Relaxed structures: AgCl

Films of AgCl with (11-20) faces were cut to different thicknesses. Each has the bulk's composition, and bare surfaces. The in-plane lattice was held at the bulk's, and all atoms relaxed.

The (11-20) surface of AgCl (R3m), 4.2 Å film, relaxed in r2SCAN:
12
Lattice="10.4972 -0.0181 0 -1.7211 7.1853 0 0 0 15.0922" pbc="T T F"
Cl 8.202 5.47 6.089
Cl 1.418 3.74 6.607
Cl 5.805 0.565 6.848
Ag 6.014 6.257 6.898
Ag 2.393 5.925 7.185
Ag 9.484 3.752 7.372
Ag 10.344 0.159 7.72
Ag 3.254 2.333 7.907
Ag 6.875 2.664 8.194
Cl 4.944 4.157 8.244
Cl 2.278 0.147 8.486
Cl 9.062 1.877 9.003

The (11-20) surface of AgCl (R3m), 4.2 Å film, relaxed in PBEsol:
12
Lattice="10.3714 0.0001 0 -1.6882 7.048 0 0 0 15.0922" pbc="T T F"
Cl 8.168 5.288 6.078
Cl 1.356 3.883 6.605
Cl 5.847 0.489 6.766
Ag 5.988 5.986 6.896
Ag 2.251 6.063 7.173
Ag 9.351 3.575 7.395
Ag 10.195 0.051 7.697
Ag 3.095 2.539 7.92
Ag 6.832 2.462 8.196
Cl 5.003 4.013 8.327
Cl 2.2 0.359 8.487
Cl 9.012 1.764 9.014

The (11-20) surface of AgCl (R3m), 6.3 Å film, relaxed in r2SCAN:
18
Lattice="10.4972 -0.0181 0 -1.7211 7.1853 0 0 0 17.1844" pbc="T T F"
Cl 1.711 3.678 6.3
Cl 8.299 5.95 6.253
Cl 5.7 0.123 6.524
Ag -0.612 4.258 7.128
Ag 5.947 5.939 7.142
Ag 1.838 5.99 7.163
Cl 2.377 0.541 8.592
Ag 6.655 1.353 8.592
Cl 9.115 2.207 8.592
Ag 2.828 3.318 8.592
Cl 5.393 3.796 8.592
Ag 8.539 6.883 8.592
Ag 5.947 5.939 10.042
Ag 1.838 5.99 10.022
Ag -0.612 4.258 10.057
Cl 5.7 0.123 10.661
Cl 1.711 3.678 10.885
Cl 8.299 5.95 10.931

The (11-20) surface of AgCl (R3m), 6.3 Å film, relaxed in PBEsol:
18
Lattice="10.3714 0.0001 0 -1.6882 7.048 0 0 0 17.1844" pbc="T T F"
Cl 1.704 3.629 6.298
Cl 8.199 5.867 6.257
Cl 5.634 0.115 6.572
Ag -0.572 4.215 7.165
Ag 5.896 5.819 7.177
Ag 1.811 5.898 7.193
Cl 2.317 0.557 8.592
Ag 6.654 1.313 8.592
Cl 9.033 2.196 8.592
Ag 2.732 3.332 8.592
Cl 5.294 3.704 8.592
Ag 8.451 6.618 8.592
Ag -0.572 4.215 10.019
Ag 5.896 5.819 10.007
Ag 1.811 5.898 9.992
Cl 5.634 0.115 10.612
Cl 1.704 3.629 10.886
Cl 8.199 5.867 10.927

The (11-20) surface of AgCl (R3m), 8.4 Å film, relaxed in r2SCAN:
24
Lattice="10.4972 -0.0181 0 -1.7211 7.1853 0 0 0 19.2766" pbc="T T F"
Cl 1.83 3.843 6.388
Cl 8.101 5.97 6.404
Cl 4.252 7.011 6.716
Ag -0.394 4.694 6.777
Ag 2.047 6.099 7.576
Ag 5.996 5.457 7.743
Ag 9.899 0.257 8.48
Cl 9.067 2.7 8.471
Cl 2.139 0.563 8.591
Ag 7.039 1.199 8.576
Ag 2.647 3.187 8.75
Cl 5.231 3.266 8.745
Ag 1.787 6.78 10.527
Cl 4.371 6.859 10.532
Cl 1.279 4.156 10.686
Ag 6.178 4.792 10.7
Ag 9.038 3.85 10.797
Cl 8.207 6.292 10.806
Ag 6.857 1.865 11.533
Ag 2.907 2.507 11.7
Ag 0.466 1.101 12.499
Cl 5.112 3.419 12.561
Cl 2.691 0.251 12.889
Cl 8.962 2.377 12.872

The (11-20) surface of AgCl (R3m), 8.4 Å film, relaxed in PBEsol:
24
Lattice="10.3714 0.0001 0 -1.6882 7.048 0 0 0 19.2766" pbc="T T F"
Cl 1.799 3.749 6.436
Cl 8.04 5.901 6.452
Ag -0.378 4.615 6.794
Cl 4.158 6.915 6.84
Ag 2.006 5.949 7.658
Ag 5.957 5.439 7.765
Cl 8.978 2.607 8.41
Ag 9.784 0.19 8.599
Cl 2.098 0.572 8.622
Ag 6.969 1.177 8.696
Cl 5.176 3.242 8.66
Ag 2.649 3.164 8.778
Ag 1.805 6.688 10.498
Ag 6.125 4.701 10.581
Cl 4.332 6.766 10.616
Ag 8.94 3.714 10.678
Cl 1.254 4.096 10.655
Cl 8.133 6.131 10.867
Ag 6.801 1.915 11.512
Ag 2.85 2.425 11.618
Cl 5.003 3.391 12.437
Ag 0.466 1.091 12.482
Cl 2.643 0.225 12.841
Cl 8.884 2.377 12.824
